Relaxed structures: BeZn3SeTe3

In BeZn3SeTe3, a fraction x of the Zn atoms was replaced by Cd. Every composition used one cell of 8 atoms with 3 of these sites, and the atoms and the lattice relaxed.

BeZn3SeTe3 (Amm2), relaxed in AM05+U (VASP):
{"group": "Amm2", "cell": {"a": 4.117, "b": 8.241, "c": 11.669}, "sites": [["Be", "2b", 0.5, 0, 0.2503], ["Se", "2a", 0, 0, 0.6257], ["Te", "2a", 0, 0, 0.1337], ["Te", "4e", 0.5, 0.2409, 0.3699], ["Zn", "2b", 0.5, 0, 0.7407], ["Zn", "4d", 0, 0.2401, 0.5049]]}

BeZn3SeTe3 (Amm2), relaxed in mBEEF (VASP):
{"group": "Amm2", "cell": {"a": 4.166, "b": 8.367, "c": 11.856}, "sites": [["Be", "2b", 0.5, 0, 0.251], ["Se", "2a", 0, 0, 0.6239], ["Te", "2a", 0, 0, 0.1361], ["Te", "4e", 0.5, 0.2395, 0.3685], ["Zn", "2b", 0.5, 0, 0.7412], ["Zn", "4d", 0, 0.2442, 0.5054]]}

BeZn2CdSeTe3 (Pm), relaxed in PBEsol (our DFT code):
{"group": "Pm", "cell": {"a": 7.313, "b": 4.184, "c": 7.334, "beta": 109.85}, "sites": [["Be", "1b", 0.2496, 0.5, 0.75], ["Cd", "1a", 0.2647, 0, 0.2506], ["Se", "1a", 0.6431, 0, 0.381], ["Te", "1a", 0.1294, 0, 0.8514], ["Te", "1b", 0.1201, 0.5, 0.4019], ["Te", "1b", 0.6077, 0.5, 0.8707], ["Zn", "1a", 0.7443, 0, 0.7377], ["Zn", "1b", 0.7411, 0.5, 0.2569]]}

BeZn2CdSeTe3 (Pm), relaxed in AM05+U (VASP):
{"group": "Pm", "cell": {"a": 7.313, "b": 4.18, "c": 7.329, "beta": 109.85}, "sites": [["Be", "1b", 0.2503, 0.5, 0.7501], ["Cd", "1a", 0.265, 0, 0.2506], ["Se", "1a", 0.6453, 0, 0.3817], ["Te", "1a", 0.1277, 0, 0.8507], ["Te", "1b", 0.1179, 0.5, 0.4011], ["Te", "1b", 0.6098, 0.5, 0.8714], ["Zn", "1a", 0.7434, 0, 0.7361], ["Zn", "1b", 0.7406, 0.5, 0.2584]]}

BeZnCd2SeTe3 (Amm2), relaxed in AM05+U (VASP):
{"group": "Amm2", "cell": {"a": 4.241, "b": 8.542, "c": 12.331}, "sites": [["Be", "2b", 0.5, 0, 0.2502], ["Cd", "4d", 0, 0.2419, 0.5047], ["Se", "2a", 0, 0, 0.6385], ["Te", "2a", 0, 0, 0.1437], ["Te", "4e", 0.5, 0.2402, 0.3581], ["Zn", "2b", 0.5, 0, 0.7418]]}

BeCd3SeTe3 (Amm2), relaxed in r2SCAN (our DFT code):
{"group": "Amm2", "cell": {"a": 4.377, "b": 8.808, "c": 12.545}, "sites": [["Be", "2b", 0.5, 0, 0.2517], ["Cd", "2b", 0.5, 0, 0.7433], ["Cd", "4d", 0, 0.2457, 0.5045], ["Se", "2a", 0, 0, 0.625], ["Te", "2a", 0, 0, 0.1439], ["Te", "4e", 0.5, 0.2297, 0.3635]]}

BeCd3SeTe3 (Amm2), relaxed in AM05+U (VASP):
{"group": "Amm2", "cell": {"a": 4.356, "b": 8.76, "c": 12.469}, "sites": [["Be", "2b", 0.5, 0, 0.251], ["Cd", "2b", 0.5, 0, 0.7438], ["Cd", "4d", 0, 0.2458, 0.5043], ["Se", "2a", 0, 0, 0.6252], ["Te", "2a", 0, 0, 0.1442], ["Te", "4e", 0.5, 0.2294, 0.3636]]}

BeCd3SeTe3 (Amm2), relaxed in mBEEF (VASP):
{"group": "Amm2", "cell": {"a": 4.382, "b": 8.811, "c": 12.563}, "sites": [["Be", "2b", 0.5, 0, 0.2519], ["Cd", "2b", 0.5, 0, 0.744], ["Cd", "4d", 0, 0.2461, 0.5039], ["Se", "2a", 0, 0, 0.625], ["Te", "2a", 0, 0, 0.1444], ["Te", "4e", 0.5, 0.229, 0.3634]]}
